Relaxed structures: Ca3Pt4Ga2

Films of Ca3Pt4Ga2 with (010) faces were cut to different thicknesses. Each has the bulk's composition, and bare surfaces. Indices refer to the conventional cell of the ordered crystal (C2/m). The in-plane lattice was held at the bulk's, and all atoms relaxed.

Ca3Pt4Ga2 (C2/m), relaxed in PBEsol:
{"group": "C2/m", "cell": {"a": 10.338, "b": 4.234, "c": 8.601, "beta": 100.63}, "sites": [["Ca", "2a", 0, 0, 0], ["Ca", "4i", 0.1185, 0.5, 0.3833], ["Ga", "4i", 0.1878, 0.5, 0.7771], ["Pt", "4i", 0.0935, 0, 0.6301], ["Pt", "4i", 0.2248, 0.5, 0.089]]}

The (010) surface of Ca3Pt4Ga2 (C2/m), 4.2 Å film, relaxed in r2SCAN:
18
Lattice="8.671 -0.0175 0 -1.9429 10.2612 0 0 0 15.1172" pbc="T T F"
Ca 3.13 1.602 6.221
Ga 6.691 1.929 6.237
Ga 0.037 8.315 6.237
Ca 3.598 8.642 6.221
Pt 0.447 2.544 6.495
Pt 6.281 7.7 6.495
Ca -0.971 5.131 7.071
Pt 2.355 4.308 7.209
Pt 4.374 5.935 7.209
Pt 5.345 0.805 7.909
Pt 1.383 9.439 7.909
Ca 0 0 8.046
Pt 7.252 2.569 8.622
Pt -0.524 7.675 8.622
Ga 1.009 3.185 8.881
Ca 4.57 3.512 8.896
Ca 2.158 6.732 8.896
Ga 5.719 7.059 8.881

The (010) surface of Ca3Pt4Ga2 (C2/m), 4.2 Å film, relaxed in PBEsol:
18
Lattice="8.6006 -0.0002 0 -1.9069 10.1601 0 0 0 15.1172" pbc="T T F"
Ca 3.113 1.596 6.233
Ga 6.645 1.899 6.219
Ga 0.049 8.261 6.219
Ca 3.58 8.563 6.233
Pt 0.448 2.526 6.504
Pt 6.245 7.634 6.504
Ca -0.953 5.08 7.065
Pt 2.338 4.28 7.199
Pt 4.356 5.88 7.199
Pt 5.31 0.8 7.919
Pt 1.384 9.36 7.919
Ca 0 0 8.052
Pt 7.199 2.554 8.613
Pt -0.505 7.606 8.613
Ga 1.002 3.181 8.898
Ca 4.534 3.483 8.885
Ca 2.16 6.676 8.885
Ga 5.691 6.979 8.898

The (010) surface of Ca3Pt4Ga2 (C2/m), 6.4 Å film, relaxed in r2SCAN:
27
Lattice="8.671 -0.0175 0 -1.9429 10.2612 0 0 0 17.2345" pbc="T T F"
Ca 3.066 1.361 6.478
Pt 0.319 2.38 6.502
Pt 6.409 7.864 6.502
Ca 3.662 8.882 6.478
Ga 6.524 1.746 6.551
Ca -0.971 5.131 6.622
Ga 0.204 8.498 6.551
Pt 2.404 4.212 6.653
Pt 4.325 6.032 6.653
Ca 0 0 8.617
Pt 5.377 0.813 8.617
Pt 7.305 2.907 8.617
Ga 1.198 3.349 8.617
Ca 4.576 3.854 8.617
Ca 2.152 6.39 8.617
Ga 5.531 6.895 8.617
Pt -0.577 7.337 8.617
Pt 1.351 9.431 8.617
Pt 2.404 4.212 10.582
Ca -0.971 5.131 10.613
Pt 4.325 6.032 10.582
Ga 6.524 1.746 10.683
Pt 0.319 2.38 10.732
Pt 6.409 7.864 10.732
Ga 0.204 8.498 10.683
Ca 3.066 1.361 10.757
Ca 3.662 8.882 10.757

The (010) surface of Ca3Pt4Ga2 (C2/m), 6.4 Å film, relaxed in PBEsol:
27
Lattice="8.6006 -0.0002 0 -1.9069 10.1601 0 0 0 17.2345" pbc="T T F"
Ca 3.057 1.363 6.492
Ga 6.483 1.725 6.54
Pt 0.329 2.361 6.5
Pt 6.365 7.799 6.5
Ga 0.211 8.435 6.54
Ca 3.637 8.797 6.492
Pt 2.385 4.189 6.648
Ca -0.953 5.08 6.624
Pt 4.309 5.971 6.648
Ca 0 0 8.617
Pt 5.329 0.824 8.617
Pt 7.255 2.883 8.617
Ga 1.204 3.325 8.617
Ca 4.542 3.826 8.617
Ca 2.151 6.334 8.617
Ga 5.49 6.835 8.617
Pt -0.561 7.277 8.617
Pt 1.365 9.336 8.617
Pt 2.385 4.189 10.587
Ca -0.953 5.08 10.611
Pt 4.309 5.971 10.587
Ca 3.057 1.363 10.742
Ga 6.483 1.725 10.694
Pt 0.329 2.361 10.735
Pt 6.365 7.799 10.735
Ga 0.211 8.435 10.694
Ca 3.637 8.797 10.742

The (010) surface of Ca3Pt4Ga2 (C2/m), 8.5 Å film, relaxed in r2SCAN:
36
Lattice="8.671 -0.0175 0 -1.9429 10.2612 0 0 0 19.3517" pbc="T T F"
Ca 3.097 1.418 6.429
Ca 3.631 8.825 6.429
Ga 6.626 1.749 6.504
Pt 0.357 2.424 6.494
Pt 6.371 7.82 6.494
Ga 0.102 8.495 6.504
Ca -0.971 5.131 6.675
Pt 2.408 4.222 6.754
Pt 4.32 6.022 6.754
Ca 0 0 8.506
Pt 5.31 0.894 8.465
Pt 1.418 9.35 8.465
Pt 7.35 2.879 8.628
Pt -0.622 7.365 8.628
Ga 1.264 3.271 8.699
Ca 4.61 3.887 8.696
Ca 2.118 6.357 8.696
Ga 5.464 6.972 8.699
Ca 3.089 1.227 10.656
Ga 6.436 1.842 10.653
Pt 0.349 2.234 10.723
Pt 6.379 8.009 10.723
Ga 0.292 8.402 10.653
Ca 3.639 9.017 10.656
Ca -0.971 5.131 10.846
Pt 2.389 4.219 10.887
Pt 4.339 6.024 10.887
Pt 5.291 0.891 12.597
Pt 1.437 9.353 12.597
Ca 0 0 12.677
Ga 1.073 3.365 12.848
Ga 5.655 6.879 12.848
Pt 7.343 2.689 12.858
Ca 4.603 3.695 12.923
Ca 2.125 6.549 12.923
Pt -0.615 7.554 12.858

The (010) surface of Ca3Pt4Ga2 (C2/m), 8.5 Å film, relaxed in PBEsol:
36
Lattice="8.6006 -0.0002 0 -1.9069 10.1601 0 0 0 19.3517" pbc="T T F"
Ca 3.09 1.421 6.442
Ca 3.604 8.739 6.442
Ga 6.583 1.713 6.49
Pt 0.368 2.4 6.499
Pt 6.326 7.76 6.499
Ga 0.111 8.447 6.49
Ca -0.953 5.08 6.684
Pt 2.388 4.199 6.751
Pt 4.305 5.96 6.751
Ca 0 0 8.516
Pt 5.274 0.89 8.469
Pt 1.42 9.27 8.469
Pt 7.301 2.853 8.621
Pt -0.607 7.306 8.621
Ga 1.277 3.24 8.704
Ca 4.579 3.855 8.699
Ca 2.115 6.305 8.699
Ga 5.417 6.92 8.704
Ga 6.37 1.84 10.648
Ga 0.323 8.32 10.648
Ca 3.068 1.225 10.653
Pt 0.346 2.226 10.731
Pt 6.347 7.933 10.731
Ca 3.626 8.935 10.653
Ca -0.953 5.08 10.836
Pt 2.373 4.19 10.882
Pt 4.321 5.97 10.882
Pt 5.259 0.88 12.6
Pt 1.435 9.28 12.6
Ca 0 0 12.668
Pt 7.279 2.68 12.852
Ga 1.064 3.367 12.862
Ca 4.558 3.659 12.91
Ca 2.136 6.501 12.91
Ga 5.629 6.793 12.862
Pt -0.586 7.48 12.852
